PbCd2SnSe4 (Fmmm)

This crystal was modelled from PbCd2SnTe4 (Pmmm; itself made from PbCdTe2 by substitution) by replacing Te by Se, then rearranging the Cd and Pb atoms into a pattern of space group Fmmm.

Structure relaxed by r2SCAN in the program VASP. Relaxed separately: PBEsol (VASP) and the machine-learned potential PET-OMAD-S.

Computing times, on virtual CPUs of a shared Intel Xeon server
Method | k-points | One run
r2SCAN (VASP) | 5×5×5 | not given
r2SCAN (GPAW) | 5×5×5 | 37 min on 8 CPUs
PBEsol (VASP) | 5×5×5 | not given
r2SCAN-L (VASP) | 5×5×5 | not given
PET-OMAD-S | n/a | under 1 s on 1 CPU
One run is the wall time to compute the 16-atom cell from scratch, at fixed geometry with those k-points, plus any analysis of its bands, orbitals and charges, which differs between methods.

A review of the runs doubts the band gap from r2SCAN (VASP), as a threshold in the analysis may have set a very small gap to zero, or decided whether a gap counts as direct.

data_PbCd2SnSe4
_symmetry_space_group_name_H-M 'Fmmm'
_symmetry_Int_Tables_number 69
_cell_length_a 8.358
_cell_length_b 11.793
_cell_length_c 16.673
_cell_angle_alpha 90
_cell_angle_beta 90
_cell_angle_gamma 90
loop_
_atom_site_label
_atom_site_fract_x
_atom_site_fract_y
_atom_site_fract_z
Cd1 0 0 0.1238
Pb1 0 0 0.3782
Sn1 0.25 0.25 0.25
Se1 0 0.2391 0.1186
Se2 0.25 0 0.25
Se3 0.2329 0 0
Cd2 0.25 0.25 0

Cd has 6 Se at 2.82 to 2.97 Å; Sn has 6 Se at 2.95 to 3.03 Å; Pb has 6 Se at 2.99 to 3.08 Å.

At 0 K, PET-OMAD-S finds no imaginary vibration in a supercell of 64 atoms.

Property | Method and value
Formation energy (eV/atom) | r2SCAN gives −0.583, PBEsol gives −0.473, PET-OMAD-S gives −0.476
Volume per atom (Å³) | r2SCAN gives 25.68, PBEsol gives 24.83, PET-OMAD-S gives 24.74
Bulk modulus (GPa) | PET-OMAD-S gives 58

It has no band gap in r2SCAN.